Relaxed structures: Sr8Pd5Au

One point defect at a time was put into Sr8Pd5Au: Sr vacancy (next to 3 Pd); Au-on-Pd antisite (site 2 of 2); Au interstitial. The perfect cell has 28 atoms. Its lattice was held, and the atoms relaxed.

Sr8Pd5Au (I-4), relaxed in r2SCAN+D3(BJ)-ATM:
{"group": "I-4", "cell": {"a": 9.371, "c": 9.316}, "sites": [["Au", "2d", 0, 0.5, 0.75], ["Pd", "2a", 0, 0, 0], ["Pd", "8g", 0.1284, 0.2489, 0.3755], ["Sr", "8g", 0.0647, 0.3137, 0.0617], ["Sr", "8g", 0.0677, 0.1801, 0.689]]}

A neutral Sr vacancy (next to 3 Pd) in Sr8Pd5Au (I-4), 28-atom cell, relaxed in r2SCAN (doubtful: the cell, or its vacuum, may be too small for this result):
27
Lattice="0 0 9.3756 0 9.4332 0 -9.4332 0 0" pbc="T T T"
Sr -8.751 3.221 0.519
Sr -0.507 6.805 0.703
Pd -2.298 4.07 0.909
Pd -7.014 6.049 1.238
Sr -5.289 2.908 1.738
Sr -1.672 0.943 1.904
Sr -4.062 6.351 1.955
Au -4.384 9.343 2.9
Sr -7.677 8.914 3.028
Pd -8.341 2.428 3.414
Pd -1.737 7.77 3.565
Sr -1.861 4.181 4.098
Sr -7.635 5.283 4.104
Pd -4.783 4.621 4.841
Pd -2.481 0.747 4.955
Sr -5.544 1.707 5.244
Sr -4.238 7.53 5.596
Sr -9.089 1.873 6.308
Sr -0.676 7.834 6.488
Pd -7.165 8.72 6.472
Au -0.59 4.816 7.338
Sr -3.23 2.996 7.655
Sr -6.451 5.245 7.709
Pd -6.469 2.051 8.161
Pd -3.011 6.067 8.278
Pd -8.567 0.165 8.918
Sr -5.578 8.811 9.104

A neutral Sr vacancy (next to 3 Pd) in Sr8Pd5Au (I-4), 28-atom cell, relaxed in PBEsol (doubtful: the cell, or its vacuum, may be too small for this result):
27
Lattice="0 0 9.2372 0 9.293 0 -9.293 0 0" pbc="T T T"
Sr -8.562 3.197 0.532
Sr -0.54 6.712 0.716
Pd -2.226 4.026 0.778
Pd -6.915 6.004 1.202
Sr -5.173 2.841 1.667
Sr -1.615 0.945 1.789
Sr -4.016 6.212 1.991
Sr -7.563 8.781 2.946
Au -4.265 9.202 2.855
Pd -8.276 2.382 3.384
Pd -1.74 7.703 3.506
Sr -1.808 4.087 4.021
Sr -7.489 5.196 4.02
Pd -2.416 0.802 4.846
Pd -4.672 4.572 4.831
Sr -5.516 1.71 5.096
Sr -4.182 7.473 5.532
Sr -8.985 1.859 6.268
Sr -0.629 7.681 6.379
Pd -7.038 8.674 6.45
Au -0.706 4.725 7.367
Sr -3.243 2.877 7.479
Sr -6.347 5.174 7.588
Pd -6.375 1.936 8.009
Pd -3.115 5.977 8.162
Pd -8.387 0.117 8.858
Sr -5.382 8.626 8.997

A neutral Au-on-Pd antisite (site 2 of 2) in Sr8Pd5Au (I-4), 28-atom cell, relaxed in r2SCAN:
28
Lattice="0 0 9.3756 0 9.4332 0 -9.4332 0 0" pbc="T T T"
Sr -8.83 2.949 0.593
Sr -0.599 6.482 0.583
Pd -2.368 3.48 1.165
Pd -7.063 5.928 1.171
Sr -5.344 3.014 1.756
Sr -4.087 6.43 1.763
Au -4.702 0.01 2.359
Sr -1.675 0.616 2.876
Sr -7.713 8.796 2.929
Pd -8.238 2.338 3.531
Pd -1.199 7.088 3.519
Sr -1.768 4.128 4.087
Sr -7.672 5.31 4.101
Pd -4.718 4.718 4.677
Sr -5.364 1.783 5.249
Sr -4.128 7.66 5.27
Au -2.35 1.212 5.854
Pd -7.086 8.243 5.863
Sr -8.76 1.708 6.477
Sr -0.618 7.709 6.452
Au -0.009 4.705 7.044
Sr -3.023 4.103 7.626
Sr -6.432 5.352 7.612
Pd -5.912 2.371 8.196
Pd -3.516 7.073 8.205
Sr -2.969 0.592 8.833
Sr -6.482 8.836 8.796
Pd -0.007 0 9.358

A neutral Au-on-Pd antisite (site 2 of 2) in Sr8Pd5Au (I-4), 28-atom cell, relaxed in PBEsol:
28
Lattice="0 0 9.2372 0 9.293 0 -9.293 0 0" pbc="T T T"
Sr -8.684 2.918 0.575
Sr -0.604 6.375 0.566
Pd -2.331 3.435 1.144
Pd -6.959 5.837 1.152
Sr -5.273 2.979 1.745
Sr -4.017 6.321 1.748
Au -4.633 0.008 2.324
Sr -1.64 0.619 2.819
Sr -7.611 8.656 2.872
Pd -8.119 2.305 3.483
Pd -1.181 6.985 3.47
Sr -1.727 4.057 4.034
Sr -7.566 5.245 4.052
Pd -4.646 4.643 4.609
Sr -5.298 1.741 5.164
Sr -4.055 7.553 5.181
Au -2.316 1.192 5.762
Pd -6.98 8.119 5.774
Sr -8.621 1.67 6.396
Sr -0.618 7.603 6.372
Au -0.009 4.633 6.939
Sr -2.99 4.037 7.499
Sr -6.326 5.281 7.487
Pd -5.821 2.334 8.079
Pd -3.465 6.972 8.086
Sr -2.937 0.6 8.71
Sr -6.375 8.69 8.676
Pd -0.007 0.001 9.22

A neutral Au interstitial in Sr8Pd5Au (I-4), 28-atom cell, relaxed in r2SCAN (doubtful: the cell, or its vacuum, may be too small for this result):
29
Lattice="0 0 9.3756 0 9.4332 0 -9.4332 0 0" pbc="T T T"
Pd -0.543 8.848 0.439
Sr -9.11 2.345 0.535
Pd -2.443 3.783 0.82
Sr -3.198 7.025 0.929
Sr -9.054 5.966 1.024
Pd -6.172 6.677 1.779
Sr -5.409 3.299 1.927
Au -5.045 9.365 2.198
Sr -2.099 0.777 2.898
Sr -8.042 8.781 3.216
Pd -8.342 2.482 3.412
Sr -1.733 4.362 3.656
Pd -1.236 7.308 3.697
Sr -4.358 7.09 4.436
Sr -7.57 5.161 4.633
Pd -4.596 4.171 5.079
Sr -5.573 1.279 5.383
Au -2.733 2.268 5.653
Pd -2.408 9.043 5.653
Pd -6.749 7.926 6.127
Sr -9.203 1.668 6.185
Sr -0.302 7.538 6.876
Sr -2.475 4.739 7.376
Pd -4.098 7.762 7.401
Au -8.81 4.476 7.549
Sr -5.94 5.411 7.99
Pd -6.704 2.525 8.063
Sr -3.193 1.052 8.544
Sr -6.709 9.01 8.947

A neutral Au interstitial in Sr8Pd5Au (I-4), 28-atom cell, relaxed in PBEsol (doubtful: the cell, or its vacuum, may be too small for this result):
29
Lattice="0 0 9.2372 0 9.293 0 -9.293 0 0" pbc="T T T"
Sr -8.989 2.258 0.487
Pd -0.543 8.634 0.563
Pd -2.396 3.709 0.85
Sr -3.144 6.917 0.917
Sr -8.899 5.788 1.022
Pd -6.075 6.569 1.753
Sr -5.342 3.266 1.902
Au -4.978 9.242 2.157
Sr -2.089 0.85 2.833
Sr -7.923 8.66 3.167
Pd -8.227 2.488 3.324
Pd -1.231 7.266 3.521
Sr -1.685 4.343 3.655
Sr -4.287 6.986 4.347
Sr -7.444 5.101 4.576
Pd -4.544 4.119 5.046
Sr -5.482 1.237 5.287
Pd -2.337 8.902 5.526
Au -2.694 2.238 5.587
Pd -6.656 7.802 6.037
Sr -9.047 1.623 6.058
Sr -0.314 7.426 6.819
Sr -2.447 4.663 7.303
Pd -4.037 7.662 7.27
Au -8.677 4.387 7.412
Pd -6.574 2.489 7.921
Sr -5.85 5.347 7.88
Sr -3.17 1.036 8.429
Sr -6.626 8.865 8.819

A neutral Au interstitial in Sr8Pd5Au (I-4), 28-atom cell, relaxed in r2SCAN+D3(BJ)-ATM (doubtful: the cell, or its vacuum, may be too small for this result):
29
Lattice="0 0 9.3157 0 9.3714 0 -9.3714 0 0" pbc="T T T"
Pd -0.54 8.785 0.435
Sr -9.042 2.325 0.522
Pd -2.424 3.763 0.821
Sr -3.171 6.982 0.93
Sr -8.999 5.908 1.02
Pd -6.132 6.618 1.765
Sr -5.377 3.286 1.916
Au -5.008 9.323 2.182
Sr -2.076 0.792 2.873
Sr -7.991 8.724 3.189
Pd -8.285 2.467 3.388
Sr -1.715 4.337 3.646
Pd -1.224 7.261 3.663
Sr -4.332 7.044 4.399
Sr -7.529 5.137 4.6
Pd -4.581 4.15 5.054
Sr -5.537 1.267 5.336
Au -2.713 2.257 5.627
Pd -2.388 8.98 5.611
Pd -6.716 7.878 6.082
Sr -9.135 1.632 6.151
Sr -0.306 7.482 6.841
Sr -2.469 4.721 7.333
Pd -4.066 7.708 7.359
Au -8.758 4.44 7.487
Sr -5.903 5.373 7.945
Pd -6.624 2.498 8.014
Sr -3.192 1.059 8.499
Sr -6.668 8.943 8.892
